Monoclinic Na2ZnZrSe4 from first principles

This crystal was modelled from Na2MnZrSe4 (P2/m) by replacing Mn by Zn.

How was it computed?
r2SCAN: meta-GGA DFT, gave the structure
HSE06: hybrid DFT, relaxed for itself
PBEsol: plane-wave DFT, relaxed for itself

Computing times, on virtual CPUs of a shared AMD EPYC server
Method | k-points | One run
r2SCAN | 5×5×5 | 2.1 min on 2 CPUs
PBEsol | 5×5×5 | 2 min on 1 CPU
r2SCAN+rVV10 | 5×5×5 | 53 s on 2 CPUs
HISS | 5×5×5 | 71 s on 12 CPUs
HSE06 | 5×5×5 | 56 s on 12 CPUs
One run is the wall time to compute the 16-atom cell from scratch, at fixed geometry with those k-points, plus any analysis of its bands, orbitals and charges, which differs between methods.

A machine-learned potential finds that this structure, once disturbed, distorts and gains at least 9 meV per atom.

Where are the atoms?
The crystal is monoclinic (P2/m). Its 16-atom cell in fractional coordinates:
a, b, c = 7.726, 7.887, 8.228 Å; α, β, γ = 119.03°, 62°, 119.33°
Na 0 0 0
Na 0 0.5 0
Na 0.5 0 0
Na 0.5 0.5 0
Zn 0.5 0 0.5
Zn 0 0 0.5
Se 0.7637 0.2311 0.7038
Se 0.2363 0.7689 0.2962
Se 0.7496 0.2698 0.2706
Se 0.7504 0.7302 0.7294
Se 0.2637 0.2311 0.7038
Se 0.7363 0.7689 0.2962
Se 0.2496 0.2698 0.2706
Se 0.2504 0.7302 0.7294
Zr 0 0.5 0.5
Zr 0.5 0.5 0.5

What is known of its stability?
At 0 K, r2SCAN finds it unstable, with imaginary vibration at the zone centre (down to 29i cm⁻¹).

What does the calculation predict?
Band gap (eV): r2SCAN gives 0.70, HSE06 gives 1.12, PBEsol gives 0.32
Formation energy (eV/atom): r2SCAN gives −1.281, HSE06 gives −1.234, PBEsol gives −1.062
Volume per atom (Å³): r2SCAN gives 22.76, HSE06 gives 22.85, PBEsol gives 22.28

In r2SCAN the valence edge is mainly Se p; the conduction edge is mainly Zr d. The hybrid HISS in a DFT program disagrees on the band gap, giving 1.42 eV.